Relaxed structures: Mg4In4Sn

Films of Mg4In4Sn with (001) faces were cut to different thicknesses. Each has the bulk's composition, and bare surfaces. Indices refer to the conventional cell of the ordered crystal (I4/mmm). The in-plane lattice was held at the bulk's, and all atoms relaxed.

Mg4In4Sn (I4/mmm), relaxed in PBEsol:
{"group": "I4/mmm", "cell": {"a": 9.758, "c": 4.39}, "sites": [["In", "8i", 0, 0.3287, 0], ["Mg", "8h", 0.1665, 0.1665, 0.5], ["Sn", "2a", 0, 0, 0]]}

Mg4In4Sn (I4/mmm), relaxed in r2SCAN+SOC:
{"group": "I4/mmm", "cell": {"a": 9.804, "c": 4.399}, "sites": [["In", "8i", 0, 0.328, 0], ["Mg", "8h", 0.1663, 0.1663, 0.5], ["Sn", "2a", 0, 0, 0]]}

The (001) surface of Mg4In4Sn (I4/mmm), 4.4 Å film, relaxed in r2SCAN:
18
Lattice="9.8104 0 0 0 9.8104 0 0 0 15.1953" pbc="T T F"
Mg 1.875 1.875 6.284
Mg 7.936 1.875 6.284
Mg 1.875 7.936 6.284
Mg 7.936 7.936 6.284
In 4.905 1.797 6.596
In 1.797 4.905 6.596
In 8.013 4.905 6.596
In 4.905 8.013 6.596
Sn 0 0 7.462
Sn 4.905 4.905 7.734
In 3.108 0 8.599
In 6.703 0 8.599
In 0 3.108 8.599
In 0 6.703 8.599
Mg 3.031 3.031 8.912
Mg 6.78 3.031 8.912
Mg 3.031 6.78 8.912
Mg 6.78 6.78 8.912

The (001) surface of Mg4In4Sn (I4/mmm), 4.4 Å film, relaxed in PBEsol:
18
Lattice="9.7576 0 0 0 9.7576 0 0 0 15.1953" pbc="T T F"
Mg 1.818 1.818 6.325
Mg 7.939 1.818 6.325
Mg 1.818 7.939 6.325
Mg 7.939 7.939 6.325
In 4.879 1.739 6.578
In 1.739 4.879 6.578
In 8.019 4.879 6.578
In 4.879 8.019 6.578
Sn 4.879 4.879 7.456
Sn 0 0 7.739
In 3.14 0 8.617
In 6.618 0 8.617
In 0 3.14 8.617
In 0 6.618 8.617
Mg 3.061 3.061 8.87
Mg 6.697 3.061 8.87
Mg 3.061 6.697 8.87
Mg 6.697 6.697 8.87

The (001) surface of Mg4In4Sn (I4/mmm), 4.4 Å film, relaxed in r2SCAN+SOC:
18
Lattice="9.8057 0 0 0 9.8057 0 0 0 15.1953" pbc="T T F"
Mg 1.877 1.877 6.28
Mg 7.929 1.877 6.28
Mg 1.877 7.929 6.28
Mg 7.929 7.929 6.28
In 4.903 1.798 6.601
In 1.798 4.903 6.601
In 8.007 4.903 6.601
In 4.903 8.007 6.601
Sn 0 0 7.447
Sn 4.903 4.903 7.748
In 3.105 0 8.594
In 6.701 0 8.594
In 0 3.105 8.594
In 0 6.701 8.594
Mg 3.026 3.026 8.915
Mg 6.78 3.026 8.915
Mg 3.026 6.78 8.915
Mg 6.78 6.78 8.915

The (001) surface of Mg4In4Sn (I4/mmm), 6.6 Å film, relaxed in r2SCAN:
27
Lattice="9.8104 0 0 0 9.8104 0 0 0 17.3905" pbc="T T F"
In 4.905 1.786 6.293
In 1.786 4.905 6.293
In 8.025 4.905 6.293
In 4.905 8.025 6.293
Mg 1.678 1.678 6.624
Mg 8.132 1.678 6.624
Sn 4.905 4.905 6.589
Mg 1.678 8.132 6.624
Mg 8.132 8.132 6.624
Sn 0 0 8.695
In 3.354 0 8.695
In 6.456 0 8.695
Mg 3.325 3.325 8.695
Mg 6.485 3.325 8.695
In 0 3.354 8.695
In 0 6.456 8.695
Mg 3.325 6.485 8.695
Mg 6.485 6.485 8.695
Mg 1.678 1.678 10.766
Mg 8.132 1.678 10.766
Sn 4.905 4.905 10.802
Mg 1.678 8.132 10.766
Mg 8.132 8.132 10.766
In 4.905 1.786 11.098
In 1.786 4.905 11.098
In 8.025 4.905 11.098
In 4.905 8.025 11.098

The (001) surface of Mg4In4Sn (I4/mmm), 6.6 Å film, relaxed in PBEsol:
27
Lattice="9.7576 0 0 0 9.7576 0 0 0 17.3905" pbc="T T F"
In 4.879 1.756 6.375
In 1.756 4.879 6.375
In 8.002 4.879 6.375
In 4.879 8.002 6.375
Mg 1.661 1.661 6.586
Mg 8.096 1.661 6.586
Sn 4.879 4.879 6.556
Mg 1.661 8.096 6.586
Mg 8.096 8.096 6.586
Sn 0 0 8.695
In 3.312 0 8.695
In 6.446 0 8.695
In 0 3.312 8.695
Mg 3.302 3.302 8.695
Mg 6.455 3.302 8.695
In 0 6.446 8.695
Mg 3.302 6.455 8.695
Mg 6.455 6.455 8.695
Mg 1.661 1.661 10.804
Mg 8.096 1.661 10.804
Sn 4.879 4.879 10.835
Mg 1.661 8.096 10.804
Mg 8.096 8.096 10.804
In 4.879 1.756 11.016
In 1.756 4.879 11.016
In 8.002 4.879 11.016
In 4.879 8.002 11.016

The (001) surface of Mg4In4Sn (I4/mmm), 6.6 Å film, relaxed in r2SCAN+SOC:
27
Lattice="9.8057 0 0 0 9.8057 0 0 0 17.3905" pbc="T T F"
In 4.903 1.782 6.293
In 1.782 4.903 6.293
In 8.023 4.903 6.293
In 4.903 8.023 6.293
Mg 1.679 1.679 6.623
Mg 8.127 1.679 6.623
Sn 4.903 4.903 6.59
Mg 1.679 8.127 6.623
Mg 8.127 8.127 6.623
Sn 0 0 8.695
In 3.352 0 8.695
In 6.453 0 8.695
Mg 3.322 3.322 8.695
Mg 6.483 3.322 8.695
In 0 3.352 8.695
In 0 6.453 8.695
Mg 3.322 6.483 8.695
Mg 6.483 6.483 8.695
Mg 1.679 1.679 10.768
Mg 8.127 1.679 10.768
Sn 4.903 4.903 10.801
Mg 1.679 8.127 10.768
Mg 8.127 8.127 10.768
In 4.903 1.782 11.098
In 1.782 4.903 11.098
In 8.023 4.903 11.098
In 4.903 8.023 11.098

The (001) surface of Mg4In4Sn (I4/mmm), 8.8 Å film, relaxed in r2SCAN:
36
Lattice="9.8104 0 0 0 9.8104 0 0 0 19.5858" pbc="T T F"
In 4.905 1.815 6.356
In 1.815 4.905 6.356
In 7.996 4.905 6.356
In 4.905 7.996 6.356
Mg 1.918 1.918 6.509
Mg 7.893 1.918 6.509
Mg 1.918 7.893 6.509
Mg 7.893 7.893 6.509
Sn 4.905 4.905 7.019
Sn 0 0 7.501
In 3.318 0 8.559
In 6.493 0 8.559
In 0 3.318 8.559
In 0 6.493 8.559
Mg 3.345 3.345 9.034
Mg 6.466 3.345 9.034
Mg 3.345 6.466 9.034
Mg 6.466 6.466 9.034
Mg 1.561 1.561 10.552
Mg 8.25 1.561 10.552
Mg 1.561 8.25 10.552
Mg 8.25 8.25 10.552
In 4.905 1.588 11.027
In 1.588 4.905 11.027
In 8.223 4.905 11.027
In 4.905 8.223 11.027
Sn 4.905 4.905 12.085
Sn 0 0 12.567
Mg 2.988 2.988 13.077
Mg 6.823 2.988 13.077
Mg 2.988 6.823 13.077
Mg 6.823 6.823 13.077
In 3.091 0 13.23
In 6.72 0 13.23
In 0 3.091 13.23
In 0 6.72 13.23

The (001) surface of Mg4In4Sn (I4/mmm), 8.8 Å film, relaxed in PBEsol:
36
Lattice="9.7576 0 0 0 9.7576 0 0 0 19.5858" pbc="T T F"
In 4.879 1.783 6.386
In 1.783 4.879 6.386
In 7.974 4.879 6.386
In 4.879 7.974 6.386
Mg 1.855 1.855 6.483
Mg 7.903 1.855 6.483
Mg 1.855 7.903 6.483
Mg 7.903 7.903 6.483
Sn 4.879 4.879 6.902
Sn 0 0 7.865
In 3.283 0 8.575
In 6.475 0 8.575
In 0 3.283 8.575
In 0 6.475 8.575
Mg 3.313 3.313 8.952
Mg 6.445 3.313 8.952
Mg 3.313 6.445 8.952
Mg 6.445 6.445 8.952
Mg 1.566 1.566 10.634
Mg 8.192 1.566 10.634
Mg 1.566 8.192 10.634
Mg 8.192 8.192 10.634
In 4.879 1.596 11.011
In 1.596 4.879 11.011
In 8.161 4.879 11.011
In 4.879 8.161 11.011
Sn 4.879 4.879 11.721
Sn 0 0 12.684
Mg 3.024 3.024 13.103
Mg 6.733 3.024 13.103
Mg 3.024 6.733 13.103
Mg 6.733 6.733 13.103
In 3.096 0 13.2
In 6.662 0 13.2
In 0 3.096 13.2
In 0 6.662 13.2

The (001) surface of Mg4In4Sn (I4/mmm), 8.8 Å film, relaxed in r2SCAN+SOC:
36
Lattice="9.8057 0 0 0 9.8057 0 0 0 19.5858" pbc="T T F"
In 4.903 1.81 6.362
In 1.81 4.903 6.362
In 7.996 4.903 6.362
In 4.903 7.996 6.362
Mg 1.919 1.919 6.507
Mg 7.886 1.919 6.507
Mg 1.919 7.886 6.507
Mg 7.886 7.886 6.507
Sn 4.903 4.903 7.024
Sn 0 0 7.481
In 3.315 0 8.562
In 6.491 0 8.562
In 0 3.315 8.562
In 0 6.491 8.562
Mg 3.343 3.343 9.035
Mg 6.463 3.343 9.035
Mg 3.343 6.463 9.035
Mg 6.463 6.463 9.035
Mg 1.56 1.56 10.551
Mg 8.246 1.56 10.551
Mg 1.56 8.246 10.551
Mg 8.246 8.246 10.551
In 4.903 1.588 11.024
In 1.588 4.903 11.024
In 8.218 4.903 11.024
In 4.903 8.218 11.024
Sn 4.903 4.903 12.105
Sn 0 0 12.562
Mg 2.983 2.983 13.079
Mg 6.822 2.983 13.079
Mg 2.983 6.822 13.079
Mg 6.822 6.822 13.079
In 3.093 0 13.224
In 6.713 0 13.224
In 0 3.093 13.224
In 0 6.713 13.224
